Relaxed structures: AuAg4In7

One point defect at a time was put into AuAg4In7: Ag vacancy; In vacancy (6-fold site); Au-on-In antisite (10-fold site). The perfect cell has 24 atoms. Its lattice was held, and the atoms relaxed.

AuAg4In7 (Amm2), relaxed in r2SCAN:
{"group": "Amm2", "cell": {"a": 5.712, "b": 9.97, "c": 9.305}, "sites": [["Ag", "8f", 0.2484, 0.2298, 0.2429], ["Au", "2a", 0, 0, 0.7263], ["In", "2a", 0, 0, 0.4161], ["In", "2b", 0.5, 0, 0.1194], ["In", "2b", 0.5, 0, 0.7938], ["In", "4d", 0, 0.1575, 0.9887], ["In", "4e", 0.5, 0.1538, 0.4975]]}

AuAg4In7 (Amm2), relaxed in PBEsol:
{"group": "Amm2", "cell": {"a": 5.638, "b": 9.845, "c": 9.218}, "sites": [["Ag", "8f", 0.2483, 0.2359, 0.2429], ["Au", "2a", 0, 0, 0.7149], ["In", "2a", 0, 0, 0.402], ["In", "2b", 0.5, 0, 0.1321], ["In", "2b", 0.5, 0, 0.8047], ["In", "4d", 0, 0.1548, 0.9901], ["In", "4e", 0.5, 0.1522, 0.4972]]}

A neutral Ag vacancy in AuAg4In7 (Amm2), 24-atom cell, relaxed in r2SCAN:
23
Lattice="-5.7118 -4.985 -4.6525 5.7118 -4.985 4.6525 -5.7118 4.985 4.6525" pbc="T T T"
Ag -7.06 -2.698 -2.405
In -3.033 -3.408 -0.177
In -5.649 -1.642 -0.202
In -2.818 -6.524 -0.035
In -2.801 0.018 1.138
In -8.567 0.055 1.126
Au 0.005 -4.984 2.088
Ag -7.12 -2.335 2.244
Ag -4.301 -2.259 2.25
Ag -1.442 -2.313 2.266
Ag 1.42 -2.252 2.269
Ag -7.148 2.286 2.261
Ag -4.281 2.32 2.252
In 2.829 -5.056 2.74
In -2.842 -4.968 2.677
In -5.738 -0.003 3.858
In -0.072 -0.008 3.918
In 0.02 -3.442 4.551
In -2.869 1.548 4.621
In -5.732 3.391 4.561
In -5.539 -3.39 4.669
In -2.922 -1.601 4.71
Au -0.014 0.013 6.844

A neutral Ag vacancy in AuAg4In7 (Amm2), 24-atom cell, relaxed in PBEsol:
23
Lattice="-5.638 -4.9226 -4.6089 5.638 -4.9226 4.6089 -5.638 4.9226 4.6089" pbc="T T T"
Ag -6.957 -2.612 -2.374
In -2.964 -3.367 -0.165
In -5.566 -1.581 -0.191
In -2.776 -6.428 -0.031
In -2.775 0.019 1.249
In -8.484 0.063 1.25
Au 0.023 -4.946 1.938
Ag -7.027 -2.345 2.224
Ag -4.243 -2.307 2.224
Ag -1.421 -2.344 2.242
Ag -7.059 2.334 2.229
Ag -4.228 2.349 2.228
Ag 1.4 -2.308 2.25
In 2.787 -4.984 2.81
In -2.79 -4.919 2.764
In -5.664 0.015 3.668
In -0.057 -0.01 3.763
In 0.005 -3.425 4.517
In -5.655 3.388 4.532
In -5.488 -3.357 4.626
In -2.827 1.524 4.574
In -2.918 -1.551 4.669
Au -0.012 0.006 6.679

A neutral In vacancy (6-fold site) in AuAg4In7 (Amm2), 24-atom cell, relaxed in r2SCAN:
23
Lattice="-5.7118 -4.985 -4.6525 5.7118 -4.985 4.6525 -5.7118 4.985 4.6525" pbc="T T T"
Ag -7.126 -2.773 -2.36
Ag -4.298 -2.773 -2.36
In -5.712 -1.423 -0.169
In -2.813 -6.568 -0.02
In -2.847 -3.505 -0.02
In -8.463 0.011 1.138
In -2.96 0.011 1.138
Au 0 -4.972 1.975
Au -5.712 -4.974 2.124
Ag -7.128 -2.34 2.205
Ag -4.295 -2.34 2.205
Ag -1.405 -2.327 2.288
Ag 1.405 -2.327 2.288
Ag -7.126 2.396 2.281
Ag -4.297 2.396 2.281
In -2.768 -4.967 2.788
In 2.768 -4.967 2.788
In -5.712 0.091 3.69
In 0 -0.204 3.929
In -5.712 -3.315 4.544
In -2.898 -1.583 4.632
In -2.864 1.48 4.632
In -5.712 3.546 4.616

A neutral In vacancy (6-fold site) in AuAg4In7 (Amm2), 24-atom cell, relaxed in PBEsol:
23
Lattice="-5.638 -4.9226 -4.6089 5.638 -4.9226 4.6089 -5.638 4.9226 4.6089" pbc="T T T"
Ag -7.032 -2.652 -2.34
Ag -4.244 -2.652 -2.34
In -5.638 -1.321 -0.128
In -2.804 -6.47 -0.024
In -2.814 -3.453 -0.023
In -8.397 0.003 1.234
In -2.879 0.003 1.234
Au 0 -4.929 1.89
Ag -7.035 -2.354 2.197
Ag -4.241 -2.354 2.197
Ag -7.031 2.375 2.243
Ag -4.245 2.375 2.243
Ag -1.383 -2.361 2.268
Ag 1.383 -2.361 2.268
In -2.747 -4.911 2.847
In 2.747 -4.911 2.847
In -5.638 0.06 3.583
In 0 -0.13 3.743
In -5.638 -3.33 4.514
In -2.834 -1.548 4.585
In -2.824 1.47 4.585
In -5.638 3.47 4.559
Au 0 -0.003 6.602

A neutral Au-on-In antisite (10-fold site) in AuAg4In7 (Amm2), 24-atom cell, relaxed in r2SCAN:
24
Lattice="-5.7118 -4.985 -4.6525 5.7118 -4.985 4.6525 -5.7118 4.985 4.6525" pbc="T T T"
Ag -4.294 -2.694 -2.429
In -5.543 -5.12 -0.7
In -5.738 -1.723 -0.105
Au -2.856 -6.2 -0.043
In -2.856 -3.322 -0.037
In -8.568 -0.036 1.083
In -2.856 0.068 1.108
Au 0.022 -4.988 2.148
Ag -1.431 -7.59 2.154
Ag -7.13 2.291 2.223
Ag -7.151 -2.311 2.314
Ag -4.3 -2.257 2.306
Ag -1.412 -2.257 2.306
Ag 1.439 -2.311 2.314
In -2.856 -4.984 2.64
In 2.856 -4.963 2.75
In -5.881 -0.135 3.953
In -5.685 3.262 4.548
In -5.701 -3.538 4.57
In -0.011 -3.538 4.57
In -2.856 -1.454 4.631
In -2.856 1.573 4.57
Ag 1.431 -2.605 6.807
Au -0.022 -0.003 6.8

A neutral Au-on-In antisite (10-fold site) in AuAg4In7 (Amm2), 24-atom cell, relaxed in PBEsol:
24
Lattice="-5.638 -4.9226 -4.6089 5.638 -4.9226 4.6089 -5.638 4.9226 4.6089" pbc="T T T"
Ag -7.043 -2.572 -2.407
Ag -4.242 -2.615 -2.393
In -5.498 -5.007 -0.826
In -5.646 -1.59 -0.09
Au -2.819 -6.248 -0.014
In -2.819 -3.388 -0.047
In -8.457 -0.011 1.132
In -2.819 0.032 1.218
Au 0.031 -4.911 2.028
Ag -7.034 2.307 2.216
Ag -4.233 2.35 2.202
Ag -7.059 -2.298 2.266
Ag -4.241 -2.314 2.258
Ag -1.397 -2.314 2.258
Ag 1.421 -2.298 2.266
In -2.819 -4.955 2.676
In 2.819 -4.907 2.826
In -5.778 -0.085 3.783
In -5.681 -3.424 4.522
In 0.043 -3.424 4.522
In -5.63 3.332 4.519
In -2.819 -1.481 4.582
In -2.819 1.506 4.564
Au -0.031 0.011 6.637
